SiGe2P3 (P-1)

SiGe2P3 was modelled from SiP (R-3m) by replacing 66.7% of the Si by Ge in an ordered pattern.

How was it computed?
Structure relaxed by r2SCAN+D3(BJ) in our DFT code. Relaxed separately: the hybrid HSE06+D3(BJ) (our DFT code) and rVV10 (our DFT code).

Computing times, on virtual CPUs of a shared AMD EPYC server
Method | k-points | One run
r2SCAN+D3(BJ) (our DFT code) | 6×6×4 | 2 min on 1 CPU
r2SCAN+D3(BJ) (GPAW) | 6×6×4 | not given
rVV10 (our DFT code) | 6×6×4 | 1.7 min on 1 CPU
r2SCAN+rVV10 (VASP) | 6×6×4 | not given
SCAN+rVV10 (VASP) | 6×6×4 | not given
HISS+SOC (our DFT code) | 3×3×2 | 4.5 min on 4 CPUs
HSE06+D3(BJ) (our DFT code) | 6×6×4 | 73 s on 6 CPUs
One run is the wall time to compute the 12-atom cell from scratch, at fixed geometry with those k-points, plus any analysis of its bands, orbitals and charges, which differs between methods.

The formation energy's elemental references include orthorhombic P. HSE06+D3(BJ) (our DFT code): In tests on layered crystals, this functional made a layer's own lattice about 1% too small, and put the layers about 3% too close. The density of states is a broadened average over interpolated bands, and can be 20% or more from the value at the Fermi level itself.

What does the calculation predict?
Property | r2SCAN+D3(BJ) | HSE06+D3(BJ) | rVV10
Band gap (eV) | 0.16 | 0.17 | 0.00
Formation energy (eV/atom) | −0.058 | −0.044 | −0.041
Volume per atom (Å³) | 21.23 | 20.14 | 22.08
Bulk modulus (GPa) | n/a | n/a | 41
Density of states within 0.4 eV of E_F (states/eV per atom) | n/a | n/a | 0.07
Shear modulus (GPa) | n/a | n/a | 28

The hybrid HISS+SOC in our DFT code disagrees on the band gap, giving 0.83 eV.

What is known of its stability?
At 0 K, r2SCAN+D3(BJ) finds no imaginary vibration at the zone centre.

Where are the atoms?
data_SiGe2P3
_symmetry_space_group_name_H-M 'P-1'
_symmetry_Int_Tables_number 2
_cell_length_a 6.209
_cell_length_b 6.209
_cell_length_c 7.906
_cell_angle_alpha 82.47
_cell_angle_beta 74.82
_cell_angle_gamma 60
loop_
_atom_site_label
_atom_site_fract_x
_atom_site_fract_y
_atom_site_fract_z
Ge1 0.9468 0.0001 0.1593
Ge2 0.6163 0.6668 0.1501
Si1 0.2794 0.3332 0.1627
P1 0.2389 0.005 0.2918
P2 0.5616 0.3362 0.2918
P3 0.0921 0.3414 0.7089